Relaxed structures: Li2AgSb

Films of Li2AgSb with (100) faces were cut to different thicknesses. Each has the bulk's composition, and bare surfaces. Indices refer to the conventional cell of the ordered crystal (Cmcm). The in-plane lattice was held at the bulk's, and all atoms relaxed.

The (100) surface of Li2AgSb (Cmcm), 4.0 Å film, relaxed in PBE (VASP):
8
Lattice="5.5442 0 0 0 7.3861 0 0 0 15.9175" pbc="T T F"
Li 4.158 2.496 6.657
Li 1.386 4.89 6.657
Ag 0 0 7.959
Ag 2.772 0 7.959
Sb 1.386 2.341 7.959
Sb 4.158 5.045 7.959
Li 4.158 2.496 9.26
Li 1.386 4.89 9.26

The (100) surface of Li2AgSb (Cmcm), 8.1 Å film, relaxed in PBE (VASP):
16
Lattice="5.5442 0 0 0 7.3861 0 0 0 19.9645" pbc="T T F"
Li 4.158 2.434 6.77
Li 1.386 4.952 6.77
Ag 0 0 7.934
Ag 2.772 0 7.934
Sb 1.386 2.342 7.859
Sb 4.158 5.044 7.859
Li 4.158 2.59 9.537
Li 1.386 4.796 9.537
Li 1.386 1.103 10.428
Li 4.158 6.283 10.428
Ag 0 3.693 12.03
Ag 2.772 3.693 12.03
Sb 4.158 1.351 12.106
Sb 1.386 6.035 12.106
Li 1.386 1.259 13.194
Li 4.158 6.127 13.194

The (100) surface of Li2AgSb (Cmcm), 12.1 Å film, relaxed in PBE (VASP):
24
Lattice="5.5442 0 0 0 7.3861 0 0 0 24.0116" pbc="T T F"
Li 4.158 2.426 6.759
Li 1.386 4.961 6.759
Sb 1.386 2.34 7.859
Sb 4.158 5.046 7.859
Ag 0 0 7.973
Ag 2.772 0 7.973
Li 4.158 2.61 9.493
Li 1.386 4.776 9.493
Li 1.386 1.231 10.515
Li 4.158 6.155 10.515
Sb 4.158 1.324 12.006
Ag 0 3.693 12.006
Ag 2.772 3.693 12.006
Sb 1.386 6.062 12.006
Li 1.386 1.231 13.497
Li 4.158 6.155 13.497
Li 4.158 2.61 14.518
Li 1.386 4.776 14.518
Ag 0 0 16.039
Ag 2.772 0 16.039
Sb 1.386 2.34 16.153
Sb 4.158 5.046 16.153
Li 4.158 2.426 17.253
Li 1.386 4.961 17.253
